Monoclinic OsIrTe4 from first principles

This crystal was modelled from RuIrSe4 (P2/m; itself made from IrTe2 by substitution) by replacing Ru by Os, then replacing Se by Te.

Our DFT code relaxed the cell in rVV10, with our DFT code's soft PAW datasets, plane waves to 420 eV, Gaussian smearing of 0.1 eV.

Computing times, on virtual CPUs of a shared Intel Xeon (Granite Rapids) server
Method | k-points | One run
rVV10 (our DFT code) | 7×11×6 | 2.6 min on 2 CPUs
r2SCAN (our DFT code) | 7×11×6 | 3.4 min on 1 CPU
One run is the wall time to compute the 6-atom cell from scratch, at fixed geometry with those k-points, plus any analysis of its bands, orbitals and charges, which differs between methods.

A machine-learned potential finds that this structure, once disturbed, distorts and gains at least 48 meV per atom. The density of states is a broadened average over interpolated bands, and can be 20% or more from the value at the Fermi level itself. The geometry comes from the rVV10 functional, which tends to make lattice constants too large, by up to about 3%.

{"space_group": "P2/m (No. 10)", "abc_angstrom": [5.709, 3.969, 6.9], "angles": [90, 90.04, 90], "sites": [["Te", "2n", 0.2508, 0.5, 0.1687], ["Te", "2m", 0.2535, 0, 0.6661], ["Os", "1f", 0, 0.5, 0.5], ["Ir", "1a", 0, 0, 0]]}

At 0 K, rVV10 finds it unstable, with imaginary vibration at the zone centre (down to 55i cm⁻¹).

Property | rVV10
Formation energy (eV/atom) | 0.014
Volume per atom (Å³) | 26.06
Density of states at E_F (states/eV per atom) | 0.88
Highest phonon at Γ (cm⁻¹) | 160

It has no band gap in rVV10, and the states at the Fermi level are mainly Te p and Os d. In Quantum ESPRESSO, rVV10 gives a formation energy of 0.069 eV/atom.